Cubic BaLi4La from first principles

BaLi4La was modelled from BaMg4La (F-43m; itself made from LaRh2 by substitution) by replacing Mg by Li.

Quantum ESPRESSO relaxed the cell in PBEsol, with GBRV 1.5 ultrasoft PBEsol pseudopotentials, cutoffs of 50 Ry for the orbitals and 400 Ry for the density, and Gaussian smearing of 0.1 eV. A copy was also relaxed with the machine-learned potential PET-MAD-S 1.6.

Computing times, on virtual CPUs of a shared server
Method | k-points | One run
PBEsol (Quantum ESPRESSO) | 7×7×7 | 4.8 min on 2 CPUs
PET-MAD-S 1.6 | n/a | under 1 s on 1 CPU
One run is the wall time to compute the 6-atom cell from scratch, at fixed geometry with those k-points, plus any analysis of its bands, orbitals and charges, which differs between methods.

The density of states is a broadened average over interpolated bands, and can be 20% or more from the value at the Fermi level itself.

{"space_group": "F-43m (No. 216)", "abc_angstrom": [8.823, 8.823, 8.823], "angles": [90, 90, 90], "sites": [["Li", "16e", 0.1238, 0.1238, 0.3762], ["Ba", "4a", 0, 0, 0], ["La", "4d", 0.25, 0.25, 0.75]]}

At 0 K, PET-MAD-S 1.6 finds no imaginary vibration in a supercell of 48 atoms. In PBEsol it is unstable against its elements.

Property | PBEsol | PET-MAD-S 1.6
Formation energy (eV/atom) | 0.115 | 0.091
Volume per atom (Å³) | 28.62 | 30.09
Bulk modulus (GPa) | n/a | 14
Density of states at E_F (states/eV per atom) | 1.13 | n/a

It has no band gap in PBEsol.